Relaxed structures: ScAgZnAl

In ScAgZnAl, one Al atom in 8 was replaced by Ga or Sn. All runs used one cell of 32 atoms, in which the atoms and the lattice relaxed.

ScAgZnAl (F-43m), relaxed in vdW-DF3-opt1 (Quantum ESPRESSO):
{"group": "F-43m", "cell": {"a": 6.431}, "sites": [["Ag", "4d", 0.25, 0.25, 0.75], ["Al", "4b", 0, 0, 0.5], ["Sc", "4a", 0, 0, 0], ["Zn", "4c", 0.25, 0.25, 0.25]]}

ScAgZnAl (F-43m), relaxed in r2SCAN+D3(BJ) (our DFT code):
{"group": "F-43m", "cell": {"a": 6.422}, "sites": [["Ag", "4d", 0.25, 0.25, 0.75], ["Al", "4b", 0, 0, 0.5], ["Sc", "4a", 0, 0, 0], ["Zn", "4c", 0.25, 0.25, 0.25]]}

Ga substituting for Al in ScAgZnAl (F-43m), 1 in 8, relaxed in r2SCAN (our DFT code):
{"group": "F-43m", "cell": {"a": 12.933}, "sites": [["Ag", "16e", 0.1238, 0.1238, 0.6238], ["Ag", "16e", 0.1255, 0.1255, 0.1255], ["Al", "4c", 0.25, 0.25, 0.25], ["Al", "24f", 0, 0, 0.2499], ["Ga", "4d", 0.25, 0.25, 0.75], ["Sc", "4a", 0, 0, 0], ["Sc", "4b", 0, 0, 0.5], ["Sc", "24g", 0.0007, 0.25, 0.75], ["Zn", "16e", 0.1244, 0.1244, 0.8756], ["Zn", "16e", 0.1254, 0.1254, 0.3746]]}

Ga substituting for Al in ScAgZnAl (F-43m), 1 in 8, relaxed in PBEsol (our DFT code):
{"group": "F-43m", "cell": {"a": 12.852}, "sites": [["Ag", "16e", 0.124, 0.124, 0.624], ["Ag", "16e", 0.1254, 0.1254, 0.1254], ["Al", "4c", 0.25, 0.25, 0.25], ["Al", "24f", 0, 0, 0.25], ["Ga", "4d", 0.25, 0.25, 0.75], ["Sc", "4a", 0, 0, 0], ["Sc", "4b", 0, 0, 0.5], ["Sc", "24g", 0.0008, 0.25, 0.75], ["Zn", "16e", 0.1245, 0.1245, 0.8755], ["Zn", "16e", 0.1254, 0.1254, 0.3746]]}

Ga substituting for Al in ScAgZnAl (F-43m), 1 in 8, relaxed in vdW-DF3-opt1 (Quantum ESPRESSO):
{"group": "F-43m", "cell": {"a": 12.86}, "sites": [["Ag", "16e", 0.1238, 0.1238, 0.6238], ["Ag", "16e", 0.1255, 0.1255, 0.1255], ["Al", "4c", 0.25, 0.25, 0.25], ["Al", "24f", 0, 0, 0.2499], ["Ga", "4d", 0.25, 0.25, 0.75], ["Sc", "4a", 0, 0, 0], ["Sc", "4b", 0, 0, 0.5], ["Sc", "24g", 0.001, 0.25, 0.75], ["Zn", "16e", 0.1243, 0.1243, 0.8757], ["Zn", "16e", 0.1255, 0.1255, 0.3745]]}

Ga substituting for Al in ScAgZnAl (F-43m), 1 in 8, relaxed in r2SCAN+D3(BJ) (our DFT code):
{"group": "F-43m", "cell": {"a": 12.842}, "sites": [["Ag", "16e", 0.1239, 0.1239, 0.6239], ["Ag", "16e", 0.1255, 0.1255, 0.1255], ["Al", "4c", 0.25, 0.25, 0.25], ["Al", "24f", 0, 0, 0.2499], ["Ga", "4d", 0.25, 0.25, 0.75], ["Sc", "4a", 0, 0, 0], ["Sc", "4b", 0, 0, 0.5], ["Sc", "24g", 0.0008, 0.25, 0.75], ["Zn", "16e", 0.1244, 0.1244, 0.8756], ["Zn", "16e", 0.1254, 0.1254, 0.3746]]}

Sn substituting for Al in ScAgZnAl (F-43m), 1 in 8, relaxed in r2SCAN (our DFT code):
{"group": "F-43m", "cell": {"a": 12.996}, "sites": [["Ag", "16e", 0.1205, 0.1205, 0.6205], ["Ag", "16e", 0.1258, 0.1258, 0.1258], ["Al", "4c", 0.25, 0.25, 0.25], ["Al", "24f", 0, 0, 0.2498], ["Sc", "4a", 0, 0, 0], ["Sc", "4b", 0, 0, 0.5], ["Sc", "24g", 0.0011, 0.25, 0.75], ["Sn", "4d", 0.25, 0.25, 0.75], ["Zn", "16e", 0.1207, 0.1207, 0.8793], ["Zn", "16e", 0.1257, 0.1257, 0.3743]]}

Sn substituting for Al in ScAgZnAl (F-43m), 1 in 8, relaxed in PBEsol (our DFT code):
{"group": "F-43m", "cell": {"a": 12.913}, "sites": [["Ag", "16e", 0.1208, 0.1208, 0.6208], ["Ag", "16e", 0.1258, 0.1258, 0.1258], ["Al", "4c", 0.25, 0.25, 0.25], ["Al", "24f", 0, 0, 0.2499], ["Sc", "4a", 0, 0, 0], ["Sc", "4b", 0, 0, 0.5], ["Sc", "24g", 0.0012, 0.25, 0.75], ["Sn", "4d", 0.25, 0.25, 0.75], ["Zn", "16e", 0.1208, 0.1208, 0.8792], ["Zn", "16e", 0.1257, 0.1257, 0.3743]]}

Sn substituting for Al in ScAgZnAl (F-43m), 1 in 8, relaxed in vdW-DF3-opt1 (Quantum ESPRESSO):
{"group": "F-43m", "cell": {"a": 12.922}, "sites": [["Ag", "16e", 0.1206, 0.1206, 0.6206], ["Ag", "16e", 0.1259, 0.1259, 0.1259], ["Al", "4c", 0.25, 0.25, 0.25], ["Al", "24f", 0, 0, 0.2499], ["Sc", "4a", 0, 0, 0], ["Sc", "4b", 0, 0, 0.5], ["Sc", "24g", 0.0013, 0.25, 0.75], ["Sn", "4d", 0.25, 0.25, 0.75], ["Zn", "16e", 0.1206, 0.1206, 0.8794], ["Zn", "16e", 0.1258, 0.1258, 0.3742]]}

Sn substituting for Al in ScAgZnAl (F-43m), 1 in 8, relaxed in r2SCAN+D3(BJ) (our DFT code):
{"group": "F-43m", "cell": {"a": 12.905}, "sites": [["Ag", "16e", 0.1206, 0.1206, 0.6206], ["Ag", "16e", 0.1259, 0.1259, 0.1259], ["Al", "4c", 0.25, 0.25, 0.25], ["Al", "24f", 0, 0, 0.2498], ["Sc", "4a", 0, 0, 0], ["Sc", "4b", 0, 0, 0.5], ["Sc", "24g", 0.0012, 0.25, 0.75], ["Sn", "4d", 0.25, 0.25, 0.75], ["Zn", "16e", 0.1208, 0.1208, 0.8792], ["Zn", "16e", 0.1257, 0.1257, 0.3743]]}
